Relaxed structures: Fe2CoNi

In Fe2CoNi, one Ni atom in 6 (next to 3 Co, 8 Fe and 1 Ni) was replaced by Al or Pt. All runs used one cell of 24 atoms, in which the atoms and the lattice relaxed.

Fe2CoNi (Pmm2), spin-polarized, relaxed in PBEsol (VASP):
{"group": "Pmm2", "cell": {"a": 3.468, "b": 4.971, "c": 7.502}, "sites": [["Co", "1a", 0, 0, 0.8317], ["Co", "1b", 0, 0.5, 0.5011], ["Co", "1b", 0, 0.5, 0.8343], ["Fe", "2h", 0.5, 0.2503, 0.6664], ["Fe", "2h", 0.5, 0.2505, 0.9994], ["Fe", "2h", 0.5, 0.2511, 0.3341], ["Ni", "1a", 0, 0, 0.1674], ["Ni", "1a", 0, 0, 0.4992], ["Ni", "1b", 0, 0.5, 0.1665]]}

Al substituting for Ni (next to 3 Co, 8 Fe and 1 Ni) in Fe2CoNi (Pmm2), 1 in 6, spin-polarized, relaxed in PBEsol (VASP):
{"group": "Fmm2", "cell": {"a": 7.053, "b": 9.884, "c": 14.89}, "sites": [["Al", "4a", 0, 0, 0.9993], ["Co", "4a", 0, 0, 0.3333], ["Co", "4a", 0, 0, 0.8316], ["Co", "8c", 0, 0.2479, 0.8334], ["Co", "8c", 0, 0.2494, 0.5002], ["Fe", "16e", 0.2446, 0.126, 0.415], ["Fe", "16e", 0.2457, 0.127, 0.584], ["Fe", "16e", 0.2491, 0.1253, 0.2509], ["Ni", "4a", 0, 0, 0.167], ["Ni", "4a", 0, 0, 0.5], ["Ni", "4a", 0, 0, 0.6672], ["Ni", "8c", 0, 0.2491, 0.1674]]}

Pt substituting for Ni (next to 3 Co, 8 Fe and 1 Ni) in Fe2CoNi (Pmm2), 1 in 6, spin-polarized, relaxed in PBEsol (VASP):
{"group": "Fmm2", "cell": {"a": 6.953, "b": 10.053, "c": 15.149}, "sites": [["Co", "4a", 0, 0, 0.3329], ["Co", "4a", 0, 0, 0.8316], ["Co", "8c", 0, 0.2473, 0.4998], ["Co", "8c", 0, 0.2475, 0.8319], ["Fe", "16e", 0.2416, 0.127, 0.4146], ["Fe", "16e", 0.2437, 0.1274, 0.5851], ["Fe", "16e", 0.2492, 0.1254, 0.2504], ["Ni", "4a", 0, 0, 0.1686], ["Ni", "4a", 0, 0, 0.5008], ["Ni", "4a", 0, 0, 0.6672], ["Ni", "8c", 0, 0.2492, 0.1677], ["Pt", "4a", 0, 0, 0.9999]]}
